Relaxed structures: NpSi2

In NpSi2, every Np atom was replaced by Y or La. Each began in the structure of NpSi2, and the atoms and the lattice relaxed within its symmetry.

NpSi2 (C2/c), spin-polarized, relaxed in LDA (our DFT code):
{"group": "C2/c", "cell": {"a": 5.448, "b": 5.443, "c": 7.457, "beta": 110.97}, "sites": [["Np", "4e", 0, 0.1222, 0.25], ["Si", "8f", 0.0823, 0.376, 0.9141]]}

YSi2 (started in I41/amd), relaxed in LDA (our DFT code):
{"group": "C2/c", "cell": {"a": 5.521, "b": 5.518, "c": 7.706, "beta": 110.97}, "sites": [["Si", "8f", 0.0825, 0.3754, 0.914], ["Y", "4e", 0, 0.1249, 0.25]]}

LaSi2 (started in I41/amd), relaxed in LDA (our DFT code):
{"group": "C2/c", "cell": {"a": 5.959, "b": 5.965, "c": 7.562, "beta": 113.21}, "sites": [["La", "4e", 0, 0.1249, 0.25], ["Si", "8f", 0.0845, 0.3753, 0.9183]]}

LaSi2 (started in I41/amd), relaxed in r2SCAN (VASP):
{"group": "Fddd", "origin": 2, "cell": {"a": 6.21, "b": 6.212, "c": 13.598}, "sites": [["La", "8b", 0.125, 0.125, 0.625], ["Si", "16g", 0.125, 0.125, 0.0393]]}

YSi2 (C2/c), held on the lattice of NpSi2, relaxed in LDA (our DFT code):
{"group": "C2/c", "cell": {"a": 5.448, "b": 5.443, "c": 7.457, "beta": 110.97}, "sites": [["Si", "8f", 0.0827, 0.3747, 0.9147], ["Y", "4e", 0, 0.1247, 0.25]]}
